Relaxed structures: TiAl

In TiAl, every Al atom was replaced by Si, Ge or In. Each began in the structure of TiAl, and the atoms and the lattice relaxed within its symmetry.

TiAl (R-3m), unstable to distortion according to a learned potential, relaxed in r2SCAN (VASP):
{"group": "R-3m", "cell": {"a": 2.868, "c": 13.972}, "sites": [["Al", "3a", 0, 0, 0], ["Ti", "3b", 0, 0, 0.5]]}

TiSi (R-3m), unstable to distortion according to a learned potential, relaxed in PBE (VASP):
{"group": "R-3m", "cell": {"a": 2.854, "c": 12.86}, "sites": [["Si", "3a", 0, 0, 0], ["Ti", "3b", 0, 0, 0.5]]}

TiSi (R-3m), unstable to distortion according to a learned potential, relaxed in r2SCAN (VASP):
{"group": "R-3m", "cell": {"a": 2.839, "c": 12.85}, "sites": [["Si", "3a", 0, 0, 0], ["Ti", "3b", 0, 0, 0.5]]}

TiGe (R-3m), unstable to distortion according to a learned potential, relaxed in PBE (VASP):
{"group": "R-3m", "cell": {"a": 2.964, "c": 12.967}, "sites": [["Ge", "3a", 0, 0, 0], ["Ti", "3b", 0, 0, 0.5]]}

TiGe (R-3m), unstable to distortion according to a learned potential, relaxed in r2SCAN (VASP):
{"group": "R-3m", "cell": {"a": 2.949, "c": 12.914}, "sites": [["Ge", "3a", 0, 0, 0], ["Ti", "3b", 0, 0, 0.5]]}

TiIn (R-3m), unstable to distortion according to a learned potential, relaxed in PBE (VASP):
{"group": "R-3m", "cell": {"a": 3.098, "c": 14.519}, "sites": [["In", "3a", 0, 0, 0], ["Ti", "3b", 0, 0, 0.5]]}

TiIn (R-3m), unstable to distortion according to a learned potential, relaxed in r2SCAN (VASP):
{"group": "R-3m", "cell": {"a": 3.077, "c": 14.461}, "sites": [["In", "3a", 0, 0, 0], ["Ti", "3b", 0, 0, 0.5]]}

TiSi (R-3m), held on the lattice of TiAl, relaxed in PBE (VASP):
{"group": "R-3m", "cell": {"a": 2.882, "c": 14.008}, "sites": [["Si", "3a", 0, 0, 0], ["Ti", "3b", 0, 0, 0.5]]}

TiSi (R-3m), held on the lattice of TiAl, relaxed in r2SCAN (VASP):
{"group": "R-3m", "cell": {"a": 2.868, "c": 13.972}, "sites": [["Si", "3a", 0, 0, 0], ["Ti", "3b", 0, 0, 0.5]]}
